Relaxed structures: Hf5S4Se6

In Hf5S4Se6, one S atom in 8 (site 2 of 2) was replaced by Cl, As or Te. All runs used one cell of 30 atoms, in which the atoms and the lattice relaxed.

Hf5S4Se6 (P-1), relaxed in r2SCAN+D3(BJ) (VASP):
{"group": "P-1", "cell": {"a": 3.698, "b": 7.143, "c": 14.118, "alpha": 87.64, "beta": 90.0, "gamma": 75.01}, "sites": [["Hf", "1a", 0, 0, 0], ["Hf", "2i", 0.2011, 0.5978, 0.5975], ["Hf", "2i", 0.4021, 0.1956, 0.1999], ["S", "2i", 0.3589, 0.282, 0.5128], ["S", "2i", 0.4419, 0.1165, 0.8871], ["Se", "2i", 0.0305, 0.9394, 0.6795], ["Se", "2i", 0.1695, 0.6608, 0.9186], ["Se", "2i", 0.2309, 0.5385, 0.2813]]}

Hf5S4Se6 (P-1), relaxed in rev-vdW-DF2 (VASP):
{"group": "P-1", "cell": {"a": 3.692, "b": 7.11, "c": 14.069, "alpha": 92.52, "beta": 90.0, "gamma": 105.02}, "sites": [["Hf", "1a", 0, 0, 0], ["Hf", "2i", 0.2008, 0.4015, 0.5974], ["Hf", "2i", 0.4026, 0.8053, 0.2001], ["S", "2i", 0.3608, 0.7218, 0.514], ["S", "2i", 0.4397, 0.8792, 0.8862], ["Se", "2i", 0.0278, 0.0553, 0.678], ["Se", "2i", 0.1717, 0.3436, 0.9195], ["Se", "2i", 0.2289, 0.4574, 0.28]]}

Cl substituting for S (site 2 of 2) in Hf5S4Se6 (P-1), 1 in 8, relaxed in r2SCAN+D3(BJ) (VASP):
30
Lattice="-6.916 1.8405 0.0798 0.0015 7.3675 0.0005 0.3598 3.683 -14.1036" pbc="T T T"
Se -2.03 7.368 -12.942
Se -2.046 11.049 -12.945
S -5.799 7.366 -12.446
S -5.791 11.05 -12.445
Hf -1.073 5.507 -11.31
Hf -1.073 9.228 -11.305
Se -3.465 5.539 -10.072
Se -3.462 9.193 -10.073
Se -0.183 3.682 -9.587
Se -0.131 7.369 -9.601
Hf -2.43 7.365 -8.471
Hf -2.566 3.683 -8.391
Cl -4.809 7.366 -7.196
S -4.776 3.683 -7.149
S -1.797 5.548 -6.837
S -1.797 9.185 -6.838
Hf -3.962 5.453 -5.546
Hf -3.962 9.281 -5.546
Se -6.373 5.528 -4.472
Se -6.369 9.203 -4.47
Se -3.059 3.683 -3.883
Se -3.09 7.367 -3.94
Hf -5.495 7.365 -2.752
Hf -5.548 3.683 -2.722
S -0.798 1.839 -1.593
S -0.774 5.528 -1.593
Se -4.544 1.848 -1.094
Se -4.547 5.516 -1.097
Hf -0.011 3.691 0
Hf -0.001 7.36 -0.01

Cl substituting for S (site 2 of 2) in Hf5S4Se6 (P-1), 1 in 8, relaxed in rev-vdW-DF2 (VASP):
30
Lattice="-6.8846 1.836 0.0862 0.0028 7.3543 0.001 0.3722 3.6755 -14.0607" pbc="T T T"
Se -2.036 7.354 -12.913
Se -2.053 11.029 -12.914
S -5.73 7.351 -12.391
S -5.72 11.027 -12.39
Hf -1.05 5.496 -11.274
Hf -1.049 9.211 -11.267
Se -3.466 5.528 -10.054
Se -3.461 9.176 -10.057
Se -0.085 7.355 -9.556
Se -0.136 3.674 -9.539
Hf -2.541 3.675 -8.362
Hf -2.406 7.351 -8.443
Cl -4.798 7.353 -7.181
S -4.772 3.676 -7.138
S -1.757 5.536 -6.799
S -1.756 9.167 -6.801
Hf -3.943 5.444 -5.525
Hf -3.942 9.262 -5.524
Se -6.376 5.517 -4.471
Se -6.37 9.184 -4.468
Se -3.017 3.676 -3.851
Se -3.044 7.353 -3.906
Hf -5.528 3.676 -2.709
Hf -5.474 7.35 -2.74
S -0.823 1.836 -1.597
S -0.798 5.518 -1.598
Se -4.493 1.843 -1.074
Se -4.495 5.504 -1.078
Hf -0.01 3.685 0.002
Hf 0 7.347 -0.01

As substituting for S (site 2 of 2) in Hf5S4Se6 (P-1), 1 in 8, relaxed in r2SCAN+D3(BJ) (VASP):
30
Lattice="-6.8114 1.8393 0.1156 0.0119 7.4005 0.007 0.4272 3.6875 -14.1682" pbc="T T T"
Hf -6.364 5.531 -14.041
Hf -6.358 9.222 -14.045
Se -1.911 7.392 -12.955
Se -1.905 11.082 -12.957
S -5.599 7.373 -12.464
S -5.591 11.074 -12.461
Hf -0.979 5.536 -11.305
Hf -0.956 9.236 -11.3
Se -3.358 5.527 -10.127
Se -3.346 9.253 -10.124
Se -0.089 3.688 -9.618
Se -0.084 7.372 -9.614
Hf -2.487 3.688 -8.416
Hf -2.493 7.391 -8.408
As -4.861 7.389 -7.269
S -4.689 3.692 -7.198
S -1.687 5.544 -6.874
S -1.688 9.239 -6.869
Hf -3.912 5.544 -5.648
Hf -3.902 9.237 -5.646
Se -6.286 5.538 -4.394
Se -6.282 9.248 -4.39
Se -3.013 3.693 -3.941
Se -3.011 7.389 -3.945
Hf -5.377 3.687 -2.735
Hf -5.389 7.393 -2.726
S -0.752 1.852 -1.562
S -0.749 5.552 -1.56
Se -4.43 1.833 -1.076
Se -4.426 5.542 -1.071

As substituting for S (site 2 of 2) in Hf5S4Se6 (P-1), 1 in 8, relaxed in rev-vdW-DF2 (VASP):
30
Lattice="-6.8095 1.8345 0.1126 0.0063 7.3611 0.0028 0.421 3.6756 -14.1257" pbc="T T T"
Hf -6.373 5.514 -14
Hf -6.367 9.186 -14.008
Se -1.948 7.36 -12.937
Se -1.947 11.031 -12.939
S -5.585 7.348 -12.416
S -5.58 11.03 -12.416
Hf -0.986 5.518 -11.268
Hf -0.969 9.193 -11.267
Se -3.392 5.505 -10.113
Se -3.384 9.207 -10.111
Se -0.066 3.679 -9.569
Se -0.062 7.344 -9.567
Hf -2.486 3.675 -8.39
Hf -2.489 7.357 -8.377
As -4.9 7.355 -7.275
S -4.715 3.677 -7.191
S -1.662 5.514 -6.838
S -1.664 9.201 -6.835
Hf -3.905 5.525 -5.635
Hf -3.9 9.189 -5.634
Se -6.313 5.512 -4.416
Se -6.312 9.202 -4.415
Se -2.984 3.677 -3.912
Se -2.983 7.356 -3.903
Hf -5.387 3.673 -2.735
Hf -5.4 7.359 -2.73
S -0.779 1.842 -1.575
S -0.777 5.521 -1.574
Se -4.407 1.831 -1.063
Se -4.404 5.518 -1.061

Te substituting for S (site 2 of 2) in Hf5S4Se6 (P-1), 1 in 8, relaxed in r2SCAN+D3(BJ) (VASP):
30
Lattice="-6.9541 1.856 0.0493 0.001 7.4278 -0.0001 0.2957 3.7142 -14.2684" pbc="T T T"
Hf -6.642 5.571 -14.21
Hf -6.64 9.283 -14.215
Se -2.078 7.423 -13.099
Se -2.078 11.147 -13.107
S -5.897 7.424 -12.629
S -5.903 11.144 -12.629
Hf -1.159 9.288 -11.453
Hf -1.145 5.567 -11.434
Se -3.518 5.558 -10.225
Se -3.527 9.3 -10.226
Se -0.263 3.702 -9.755
Se -0.244 7.439 -9.782
Hf -2.587 7.431 -8.55
Hf -2.636 3.712 -8.523
Te -5.207 7.43 -7.416
S -4.798 3.71 -7.221
S -1.848 5.589 -6.982
S -1.829 9.269 -6.982
Hf -3.991 5.532 -5.655
Hf -3.979 9.322 -5.655
Se -6.388 5.559 -4.439
Se -6.382 9.295 -4.439
Se -3.096 3.715 -3.957
Se -3.105 7.425 -4.013
Hf -5.496 3.712 -2.767
Hf -5.498 7.428 -2.776
S -0.738 1.858 -1.571
S -0.734 5.57 -1.578
Se -4.557 1.849 -1.111
Se -4.557 5.576 -1.108

Te substituting for S (site 2 of 2) in Hf5S4Se6 (P-1), 1 in 8, relaxed in rev-vdW-DF2 (VASP):
30
Lattice="-6.9189 1.8522 0.0609 0.0012 7.4135 -0.0006 0.3187 3.7079 -14.213" pbc="T T T"
Hf -6.588 5.562 -14.143
Se -2.079 7.409 -13.058
Se -2.08 11.126 -13.067
S -5.819 7.409 -12.558
S -5.826 11.124 -12.559
Hf -1.117 5.558 -11.384
Hf -1.131 9.27 -11.408
Se -3.513 5.549 -10.194
Se -3.523 9.281 -10.195
Se -0.21 3.694 -9.697
Se -0.189 7.426 -9.725
Hf -2.606 3.704 -8.487
Hf -2.55 7.418 -8.506
Te -5.189 7.416 -7.39
S -4.783 3.703 -7.196
S -1.795 5.577 -6.936
S -1.774 9.253 -6.935
Hf -3.953 5.523 -5.623
Hf -3.942 9.304 -5.625
Se -6.381 5.55 -4.438
Se -6.376 9.276 -4.438
Se -3.05 7.41 -3.966
Se -3.044 3.708 -3.911
Hf -5.471 3.704 -2.754
Hf -5.474 7.415 -2.759
S -0.765 1.855 -1.579
S -0.76 5.558 -1.587
Se -4.507 1.846 -1.088
Se -4.505 5.565 -1.084
Hf -6.903 5.557 0.061
